BaCuGaGe2 (I-4m2)

BaCuGaGe2 was modelled from BaAgGaGe2 (I-4m2) by replacing Ag by Cu.

The DFT code relaxed the cell in r2SCAN, with the DFT code's soft PAW datasets, plane waves to 500 eV, Gaussian smearing of 0.1 eV. A copy was also relaxed with PBEsol.

Computing times, on virtual CPUs of a shared Intel Xeon server
Method | k-points | One run
r2SCAN | 9×9×9 | 1.9 min on 1 CPU
PBEsol | 9×9×9 | 1.8 min on 1 CPU
r2SCAN+SOC | 9×9×9 | 2.4 min on 2 CPUs
HSE06 | 7×7×7 | 2 min on 4 CPUs
HSEsol | 7×7×7 | 1.9 min on 4 CPUs
One run is the wall time to compute the 5-atom cell from scratch, at fixed geometry with those k-points, plus any analysis of its bands, orbitals and charges, which differs between methods.

A machine-learned potential finds that this structure, once disturbed, distorts and gains at least 10 meV per atom. The plasma energy is the unscreened one, from the bands' slopes on the Fermi surface, which was sampled on a fine grid of its own, and not on the k-mesh. It is not the plasmon's energy, which is shifted by transitions between bands. Among metals that have been measured, Drude fits to optical data mostly come within 10% of such values for simple and noble metals. They are up to about 40% lower for transition metals and their compounds, and lower still for strongly correlated ones. The mean over directions is a root mean square. The product ρλ of resistivity and mean free path follows from the Fermi surface alone, which was sampled on a fine grid of its own, and not on the k-mesh. It assumes one mean free path λ for all electrons, and gives neither ρ nor λ by itself. The smaller it is, the less resistivity a thin film's or wire's surfaces add. As a guide to real films it is rough: among metals that have been measured, fits to resistivity against thickness match it for some, and are larger for most, at times tenfold. The mean over directions is a harmonic one.

Property | r2SCAN | PBEsol
Formation energy (eV/atom) | −0.378 | −0.390
Volume per atom (Å³) | 21.12 | 20.47
Drude plasma energy (mean over directions), in eV | 3.01 | 3.05
Resistivity times mean free path, ρλ (mean over directions), in 10⁻¹⁶ Ω m² | 37.6 | 35.9

It has no band gap in r2SCAN. It has none in HSE06 or HSEsol either.

At 0 K, PBEsol finds it unstable, with imaginary vibration at the zone centre (down to 44i cm⁻¹).

{"space_group": "I-4m2 (No. 119)", "abc_angstrom": [4.505, 4.505, 10.406], "angles": [90, 90, 90], "sites": [["Ga", "2d", 0.5, 0, 0.25], ["Ge", "4e", 0, 0, 0.3745], ["Cu", "2c", 0, 0.5, 0.25], ["Ba", "2a", 0, 0, 0]]}